Relaxed structures: Hf3Ti2VN6

One point defect at a time was put into Hf3Ti2VN6: N vacancy (site 4 of 6); Ti vacancy (site 2 of 2). The perfect cell has 48 atoms. Its lattice was held, and the atoms relaxed.

Hf3Ti2VN6 (P3m1), relaxed in r2SCAN:
{"group": "P3m1", "cell": {"a": 3.096, "c": 15.074}, "sites": [["Hf", "1a", 0, 0, 0.4894], ["Hf", "1b", "1/3", "2/3", 0.8477], ["Hf", "1c", "2/3", "1/3", 0.6685], ["N", "1a", 0, 0, 0.2421], ["N", "1a", 0, 0, 0.759], ["N", "1b", "1/3", "2/3", 0.0857], ["N", "1b", "1/3", "2/3", 0.5785], ["N", "1c", "2/3", "1/3", 0.4026], ["N", "1c", "2/3", "1/3", 0.9321], ["Ti", "1b", "1/3", "2/3", 0.3222], ["Ti", "1c", "2/3", "1/3", 0.162], ["V", "1a", 0, 0, 0.0104]]}

A neutral N vacancy (site 4 of 6) in Hf3Ti2VN6 (P3m1), 48-atom cell, spin-polarized, relaxed in r2SCAN:
{"group": "P3m1", "cell": {"a": 6.192, "c": 15.074}, "sites": [["Hf", "1a", 0, 0, 0.3318], ["Hf", "1b", "1/3", "2/3", 0.1544], ["Hf", "1c", "2/3", "1/3", 0.511], ["Hf", "3d", 0.1669, 0.3338, 0.5099], ["Hf", "3d", 0.333, 0.1665, 0.1537], ["Hf", "3d", 0.5004, 0.0008, 0.3329], ["N", "1a", 0, 0, 0.07], ["N", "1b", "1/3", "2/3", 0.4217], ["N", "1b", "1/3", "2/3", 0.913], ["N", "1c", "2/3", "1/3", 0.243], ["N", "1c", "2/3", "1/3", 0.7561], ["N", "3d", 0.0004, 0.5002, 0.5972], ["N", "3d", 0.1656, 0.3312, 0.7556], ["N", "3d", 0.167, 0.3339, 0.2428], ["N", "3d", 0.3321, 0.1661, 0.9126], ["N", "3d", 0.3353, 0.1676, 0.4208], ["N", "3d", 0.5006, 0.0012, 0.0701], ["Ti", "1a", 0, 0, 0.8351], ["Ti", "1b", "1/3", "2/3", 0.6777], ["Ti", "3d", 0.0037, 0.5018, 0.8352], ["Ti", "3d", 0.3464, 0.1732, 0.6797], ["V", "1c", "2/3", "1/3", 0.9853], ["V", "3d", 0.1663, 0.3325, 0.9903]]}

A neutral N vacancy (site 4 of 6) in Hf3Ti2VN6 (P3m1), 48-atom cell, spin-polarized, relaxed in PBEsol (doubtful: the cells may differ in a second way, such as a distortion that only some of them made, so their differences needn't come from the stated change):
{"group": "P3m1", "cell": {"a": 6.15, "c": 14.99}, "sites": [["Hf", "1a", 0, 0, 0.3312], ["Hf", "1b", "1/3", "2/3", 0.1496], ["Hf", "1c", "2/3", "1/3", 0.5112], ["Hf", "3d", 0.1679, 0.3359, 0.5097], ["Hf", "3d", 0.3339, 0.1669, 0.1531], ["Hf", "3d", 0.5005, 0.001, 0.3325], ["N", "1a", 0, 0, 0.0702], ["N", "1b", "1/3", "2/3", 0.4219], ["N", "1b", "1/3", "2/3", 0.9172], ["N", "1c", "2/3", "1/3", 0.2416], ["N", "1c", "2/3", "1/3", 0.7573], ["N", "3d", 0.0006, 0.5003, 0.0647], ["N", "3d", 0.1665, 0.3331, 0.757], ["N", "3d", 0.1677, 0.3354, 0.2415], ["N", "3d", 0.3333, 0.1667, 0.4211], ["N", "3d", 0.3344, 0.1672, 0.9136], ["N", "3d", 0.5001, 0.0002, 0.5984], ["Ti", "1a", 0, 0, 0.8344], ["Ti", "1b", "1/3", "2/3", 0.6775], ["Ti", "3d", 0.0038, 0.5019, 0.8368], ["Ti", "3d", 0.347, 0.1735, 0.6808], ["V", "1c", "2/3", "1/3", 0.9953], ["V", "3d", 0.1526, 0.3052, 0.9889]]}

A neutral Ti vacancy (site 2 of 2) in Hf3Ti2VN6 (P3m1), 48-atom cell, relaxed in r2SCAN:
{"group": "P3m1", "cell": {"a": 6.192, "c": 15.074}, "sites": [["Hf", "1a", 0, 0, 0.3322], ["Hf", "1b", "1/3", "2/3", 0.1456], ["Hf", "1c", "2/3", "1/3", 0.5117], ["Hf", "3d", 0.165, 0.33, 0.5109], ["Hf", "3d", 0.3368, 0.1684, 0.1534], ["Hf", "3d", 0.501, 0.002, 0.3317], ["N", "1a", 0, 0, 0.0702], ["N", "1a", 0, 0, 0.5992], ["N", "1b", "1/3", "2/3", 0.4221], ["N", "1b", "1/3", "2/3", 0.9158], ["N", "1c", "2/3", "1/3", 0.2411], ["N", "1c", "2/3", "1/3", 0.7581], ["N", "3d", 0.0019, 0.501, 0.0662], ["N", "3d", 0.1679, 0.3357, 0.2415], ["N", "3d", 0.1754, 0.3508, 0.7546], ["N", "3d", 0.3344, 0.1672, 0.4215], ["N", "3d", 0.3408, 0.1704, 0.9141], ["N", "3d", 0.5009, 0.0017, 0.5976], ["Ti", "1b", "1/3", "2/3", 0.676], ["Ti", "3d", 0.319, 0.1595, 0.683], ["Ti", "3d", 0.5003, 0.0006, 0.8389], ["V", "1c", "2/3", "1/3", 0.001], ["V", "3d", 0.1473, 0.2945, 0.9829]]}

A neutral Ti vacancy (site 2 of 2) in Hf3Ti2VN6 (P3m1), 48-atom cell, relaxed in PBEsol:
{"group": "P3m1", "cell": {"a": 6.15, "c": 14.99}, "sites": [["Hf", "1a", 0, 0, 0.3321], ["Hf", "1b", "1/3", "2/3", 0.1463], ["Hf", "1c", "2/3", "1/3", 0.512], ["Hf", "3d", 0.1655, 0.331, 0.5112], ["Hf", "3d", 0.3353, 0.1676, 0.153], ["Hf", "3d", 0.5007, 0.0013, 0.3315], ["N", "1a", 0, 0, 0.0679], ["N", "1a", 0, 0, 0.6003], ["N", "1b", "1/3", "2/3", 0.4221], ["N", "1b", "1/3", "2/3", 0.9172], ["N", "1c", "2/3", "1/3", 0.2407], ["N", "1c", "2/3", "1/3", 0.7583], ["N", "3d", 0.0009, 0.5004, 0.0642], ["N", "3d", 0.1678, 0.3356, 0.2412], ["N", "3d", 0.1744, 0.3487, 0.7557], ["N", "3d", 0.3342, 0.1671, 0.4215], ["N", "3d", 0.3397, 0.1699, 0.9141], ["N", "3d", 0.5011, 0.0021, 0.5992], ["Ti", "1b", "1/3", "2/3", 0.6759], ["Ti", "3d", 0.3212, 0.1606, 0.683], ["Ti", "3d", 0.5, 0, 0.8386], ["V", "1c", "2/3", "1/3", 0.999], ["V", "3d", 0.1497, 0.2994, 0.9835]]}
